Crystal record: Na2FeRuSe6 (R-3)

This crystal was built from LiRuO3 (R-3c) by replacing Li by Na, then replacing 50% of the Ru by Fe in an ordered pattern, then replacing O by Se.

Method
We optimised the atoms and lattice with plane-wave PBEsol in VASP, keeping the symmetry. We then ran r2SCAN+SOC (VASP) and r2SCAN (GPAW) on the result.

Computing times, on virtual CPUs of a shared AMD EPYC server
Method | k-points | One run
PBEsol (VASP) | 6×6×6 | not given
r2SCAN+SOC (VASP) | 6×6×6 | not given
TM (VASP) | 6×6×6 | not given
r2SCAN (GPAW) | 6×6×6 | 14 min on 8 CPUs
HSE06 (VASP) | 4×4×4 | not given
One run is the wall time to compute the 10-atom cell from scratch, at fixed geometry with those k-points, plus any analysis of its bands, orbitals and charges, which differs between methods.

A machine-learned potential finds that this structure, once disturbed, distorts and gains at least 140 meV per atom. The density of states is a broadened average over interpolated bands, and can be 20% or more from the value at the Fermi level itself. The spins were started parallel, and another order may lie lower.

Structure
{"space_group": "R-3 (No. 148, hexagonal axes)", "abc_angstrom": [6.952, 6.952, 14.221], "angles": [90, 90, 120], "sites": [["Na", "6c", 0, 0, 0.2646], ["Se", "18f", 0.058, 0.3296, 0.0903], ["Fe", "3b", 0, 0, 0.5], ["Ru", "3a", 0, 0, 0]]}

Properties
Property | PBEsol | r2SCAN+SOC | r2SCAN
Formation energy (eV/atom) | −0.257 | n/a | n/a
Spin moment per atom (μB) | 0.23 | 0.29 | 0.28
Volume per atom (Å³) | 19.84 | n/a | n/a
Density of states at E_F (states/eV per atom) | 0.74 | 0.64 | 0.64

It has no band gap in PBEsol, and the states at the Fermi level are mainly Se p, Fe d and Ru d. PBEsol+DMFT in the program w2dynamics has no result, as it moved more charge than its fixed density allows.